Crystal record: Sr2ZnCdO2Se2 (Cm)

This crystal was modelled from SrZnOTe (Cmc21) by replacing 50% of the Zn by Cd in an ordered pattern, then replacing Te by Se.

The geometry is from r2SCAN (our DFT code, 500 eV cutoff) under symmetry constraints. Single-point runs followed with the hybrid HSE06 (VASP). Values from PBEsol (our DFT code) and the machine-learned potential SevenNet-0 follow a separate relaxation.

Computing times, on virtual CPUs of a shared AMD EPYC server
Method | k-points | One run
r2SCAN (our DFT code) | 6×6×4 | 94 s on 1 CPU
PBEsol (our DFT code) | 6×6×4 | 73 s on 1 CPU
r2SCAN+D3(BJ) (our DFT code) | 6×6×4 | 49 s on 1 CPU
DD-r2SCANH (our DFT code) | 4×4×2 | 1.8 min on 1 CPU
HSE06 (VASP) | 4×4×3 | not given
SevenNet-0 | n/a | under 1 s on 1 CPU
One run is the wall time to compute the 8-atom cell from scratch, at fixed geometry with those k-points, plus any analysis of its bands, orbitals and charges, which differs between methods. One run of DD-r2SCANH (our DFT code) leaves out the run for its permittivity. Semilocal runs correct the energies, forces and stresses of HSE06 (VASP) for a coarse k-mesh, and a single run's time leaves them out.

The HSE06 k-mesh is coarse, which can put its gap about 0.05 eV off.

Property | r2SCAN | HSE06 | PBEsol | SevenNet-0
Band gap (eV) | 2.20 | 2.76 | 1.63 | n/a
Formation energy (eV/atom) | −1.917 | n/a | −1.715 | −1.721
Volume per atom (Å³) | 22.35 | n/a | 21.80 | 23.11
Mean static permittivity | 10.5 | n/a | 11.1 | n/a
Bulk modulus (GPa) | n/a | n/a | 58 | 50
Harmonic-mean electron mass (m_e) | 0.243 | 0.240 | 0.206 | n/a

In r2SCAN the gap is direct; the valence edge is mainly Se p. The hybrid DD-r2SCANH in our DFT code disagrees on the band gap, giving 3.50 eV.

At 0 K, r2SCAN finds no imaginary vibration at the zone centre.

data_Sr2ZnCdO2Se2
_symmetry_space_group_name_H-M 'Cm'
_symmetry_Int_Tables_number 8
_cell_length_a 13.987
_cell_length_b 4.098
_cell_length_c 6.242
_cell_angle_alpha 90
_cell_angle_beta 92.06
_cell_angle_gamma 90
loop_
_atom_site_label
_atom_site_fract_x
_atom_site_fract_y
_atom_site_fract_z
O1 0.5641 0 0.0326
O2 0.4302 0 0.5765
Cd1 0.5542 0 0.3848
Zn1 0.44 0 0.8904
Sr1 0.8436 0 0.5024
Sr2 0.1543 0 0.9832
Se1 0.8447 0 0.0032
Se2 0.1689 0 0.4894

Zn has 2 O at 1.92 to 1.96 and 2 Se at 2.56 Å; Cd has 2 O at 2.14 to 2.21 and 2 Se at 2.67 Å.